CsAgSi2 (P4/mmm)

This crystal was built from RbAgC2 (P4/mmm) by replacing C by Si, then replacing Rb by Cs.

We optimised the atoms and lattice with plane-wave r2SCAN in our DFT code, keeping the symmetry. For comparison we relaxed it with the hybrid HSE06 (our DFT code), PBEsol (our DFT code) and the hybrid HISS+SOC (our DFT code).

Computing times, on virtual CPUs of a shared AMD EPYC server
Method | k-points | One run
r2SCAN (our DFT code) | 5×5×4 | 26 s on 1 CPU
PBEsol (our DFT code) | 5×5×4 | 19 s on 1 CPU
MS-B86bl (VASP) | 5×5×4 | not given
r2SCAN+SOC (VASP) | 5×5×4 | not given
HSE06 (our DFT code) | 4×4×3 | 48 s on 1 CPU
HISS+SOC (our DFT code) | 4×4×3 | 2.6 min on 2 CPUs
One run is the wall time to compute the 4-atom cell from scratch, at fixed geometry with those k-points, plus any analysis of its bands, orbitals and charges, which differs between methods. Semilocal runs correct the energies, forces and stresses of HSE06 (our DFT code) and HISS+SOC (our DFT code) for a coarse k-mesh, and a single run's time leaves them out.

HISS is a doubly range-separated hybrid on PBE, with exact exchange only at middle range. The HSE06 k-mesh is coarse, which can put its gap about 0.1 eV off.

The crystal is tetragonal, P4/mmm (No. 123), with a = 5.500 Å, c = 6.830 Å. Its sites are Si 2h (1/2, 1/2, 0.152); Cs 1a (0, 0, 0); Ag 1d (1/2, 1/2, 1/2). Cs has 8 Si at 4.02 Å.

At 0 K, r2SCAN finds a vibration that is very soft or unstable. In r2SCAN it is unstable against its elements.

Property | r2SCAN | HSE06 | PBEsol | HISS+SOC
Band gap (eV) | 0.83 | 1.29 | 0.57 | 1.31
Formation energy (eV/atom) | 0.485 | 0.481 | 0.553 | n/a
Volume per atom (Å³) | 51.66 | 52.61 | 49.49 | 52.25
Harmonic-mean electron mass (m_e) | 0.481 | n/a | 0.462 | 0.511
Harmonic-mean hole mass (m_e) | 0.62 | 0.64 | 0.55 | 0.63
Highest TO phonon at Γ (cm⁻¹) | 697 | n/a | 684 | n/a

In r2SCAN the gap is indirect; the valence edge is mainly Si p; the conduction edge is mainly Si p.